Relaxed structures: SnSiO4

In SnSiO4, one Si atom in 4 was replaced by B or Ag. All runs used one cell of 24 atoms, in which the atoms and the lattice relaxed.

B substituting for Si in SnSiO4 (Cmmm), 1 in 4, spin-polarized, relaxed in PBE (VASP):
24
Lattice="6.2923 0 -0.0396 0 -6.517 0 -3.1054 3.2585 -6.1739" pbc="T T T"
O -3.08 -1.146 -6.138
O -3.08 1.143 -6.138
O 1.937 -3.26 -4.761
O -1.296 -0.002 -4.705
O 1.387 -0.002 -4.673
Si 3.19 -0.002 -4.65
O -1.545 -3.26 -4.516
B -0.451 -3.26 -3.689
Sn 3.08 -3.26 -3.152
O 3.201 -1.141 -3.22
O 3.201 1.137 -3.22
Sn -0.014 -0.002 -3.145
O -0.016 -4.377 -2.945
O -0.016 -2.143 -2.945
O 1.352 -0.002 -1.655
Si 3.192 -0.002 -1.686
O 1.76 -3.26 -1.555
O 4.559 -3.26 -1.598
O 4.983 -0.002 -1.627
Si 0.019 -3.26 -1.341
O 3.09 -5.288 -0.474
O 3.09 -1.232 -0.474
Sn 3.202 -3.26 -0.082
Sn 0.091 -0.002 -0.012

Ag substituting for Si in SnSiO4 (Cmmm), 1 in 4, spin-polarized, relaxed in PBE (VASP):
{"group": "Immm", "cell": {"a": 6.446, "b": 6.56, "c": 12.232}, "sites": [["Ag", "2d", 0, 0.5, 0], ["O", "4e", 0.2132, 0, 0], ["O", "4f", 0.1958, 0, 0.5], ["O", "8l", 0, 0.3161, 0.1485], ["O", "8l", 0, 0.326, 0.3787], ["O", "8m", 0.2173, 0, 0.2474], ["Si", "2b", 0, 0.5, 0.5], ["Si", "4j", 0, 0.5, 0.2585], ["Sn", "4i", 0, 0, 0.1256], ["Sn", "4i", 0, 0, 0.3708]]}
